Relaxed structures: CdTe

The crystal structure of CdTe was changed from rocksalt to Cmcm, zinc blende or wurtzite. The composition was held, and the atoms and the lattice relaxed within each structure's symmetry.

CdTe (I4/mmm), unstable to distortion according to a learned potential, relaxed in r2SCAN (VASP):
{"group": "I4/mmm", "cell": {"a": 4.299, "c": 6.097}, "sites": [["Cd", "2a", 0, 0, 0], ["Te", "2b", 0, 0, 0.5]]}

CdTe (started in I4/mmm), unstable to distortion according to a learned potential, relaxed in PBE (VASP):
{"group": "Fm-3m", "cell": {"a": 6.126}, "sites": [["Cd", "4a", 0, 0, 0], ["Te", "4b", 0, 0, 0.5]]}

CdTe (I4/mmm), unstable to distortion according to a learned potential, relaxed in LDA (SIESTA):
{"group": "I4/mmm", "cell": {"a": 4.179, "c": 5.929}, "sites": [["Cd", "2a", 0, 0, 0], ["Te", "2b", 0, 0, 0.5]]}
